Relaxed structures: MgCdHg3Te5

In MgCdHg3Te5, every Te atom was replaced by S or Se. Each began in the structure of MgCdHg3Te5, and the atoms and the lattice relaxed within its symmetry.

MgCdHg3Te5 (R3m), relaxed in PBEsol:
{"group": "R3m", "cell": {"a": 4.601, "c": 55.978}, "sites": [["Cd", "3a", 0, 0, 0.2004], ["Hg", "3a", 0, 0, 0.3996], ["Hg", "3a", 0, 0, 0.6004], ["Hg", "3a", 0, 0, 0.8], ["Mg", "3a", 0, 0, 0.0004], ["Te", "3a", 0, 0, 0.1501], ["Te", "3a", 0, 0, 0.349], ["Te", "3a", 0, 0, 0.5501], ["Te", "3a", 0, 0, 0.7497], ["Te", "3a", 0, 0, 0.9505]]}

MgCdHg3S5 (R3m), relaxed in PBEsol:
{"group": "R3m", "cell": {"a": 4.126, "c": 50.142}, "sites": [["Cd", "3a", 0, 0, 0.7991], ["Hg", "3a", 0, 0, 0.2002], ["Hg", "3a", 0, 0, 0.3988], ["Hg", "3a", 0, 0, 0.6018], ["Mg", "3a", 0, 0, 0.9994], ["S", "3a", 0, 0, 0.0483], ["S", "3a", 0, 0, 0.2508], ["S", "3a", 0, 0, 0.4494], ["S", "3a", 0, 0, 0.6526], ["S", "3a", 0, 0, 0.8496]]}

MgCdHg3Se5 (R3m), relaxed in PBEsol:
{"group": "R3m", "cell": {"a": 4.314, "c": 52.398}, "sites": [["Cd", "3a", 0, 0, 0.7992], ["Hg", "3a", 0, 0, 0.2001], ["Hg", "3a", 0, 0, 0.399], ["Hg", "3a", 0, 0, 0.6015], ["Mg", "3a", 0, 0, 0.9994], ["Se", "3a", 0, 0, 0.0486], ["Se", "3a", 0, 0, 0.2507], ["Se", "3a", 0, 0, 0.4496], ["Se", "3a", 0, 0, 0.6523], ["Se", "3a", 0, 0, 0.8496]]}
